Monoclinic Ge2SSe from first principles

The starting structure is that of GeSe (Pnma), with 1/2 of the Se replaced by S in one ordered arrangement.

We optimised the atoms and lattice with plane-wave rVV10 in our DFT code, keeping the symmetry. We then ran the hybrid HSE06@PBE (GPAW) and GLLB-SC (GPAW) on the result.

Computing times, on virtual CPUs of a shared Intel Xeon (Granite Rapids) server
Method | k-points | One run
rVV10 (our DFT code) | 6×7×3 | not given
GLLB-SC (GPAW) | 6×7×3 | 2.7 min on 2 CPUs
HSE06@PBE (GPAW) | 4×4×2 | 2 min on 2 CPUs
One run is the wall time to compute the 8-atom cell from scratch, at fixed geometry with those k-points, plus any analysis of its bands, orbitals and charges, which differs between methods.

The formation energy's elemental references include the S8 molecule. In rVV10, the valence edge lies off the points of symmetry and was only roughly located, which at times puts the hole mass 10% or more off. The geometry comes from the rVV10 functional, which tends to make lattice constants too large, by up to about 3%.

The crystal is monoclinic (P21/m). Its primitive cell in POSCAR format:
Ge2SSe
1.0
4.488 0 -0.0308
0 3.8335 0
-0.0746 0 10.9898
S Ge Se
2 4 2
Direct
0.4986 0.75 0.8554
0.5014 0.25 0.1446
0.1443 0.75 0.1168
0.8557 0.25 0.8832
0.6184 0.25 0.3657
0.3816 0.75 0.6343
0.9897 0.25 0.651
0.0103 0.75 0.349

Property | Method and value
Band gap (eV) | rVV10 gives 1.11, HSE06@PBE gives 1.66, GLLB-SC gives 1.97
Formation energy (eV/atom) | rVV10 gives −0.345
Volume per atom (Å³) | rVV10 gives 23.63
Harmonic-mean hole mass (m_e) | rVV10 gives 0.57
Highest TO phonon at Γ (cm⁻¹) | rVV10 gives 283

In rVV10 the gap is indirect; the valence edge is mainly Se p and S p.

The measured band gap is 1.28 eV (quoted by Lin et al., 2026; one of 2 reports; on samples of about this composition whose sites are disordered), while HSE06@PBE gives 1.66 eV. The measured smallest direct gap is 1.38 eV (Sabik et al., 2026; on samples of about this composition whose sites are disordered), while rVV10 gives 1.18 eV.

The polar vibrations of monochalcogenides of Ge, Sn or Pb are sensitive to the pseudopotential, the basis and, with a narrow gap or none, the k-mesh. Under one functional, two programs can differ on them by tens of cm⁻¹, and even on whether the cell is stable, so a difference between methods needn't come from the functional. At 0 K, rVV10 finds no imaginary vibration at the zone centre.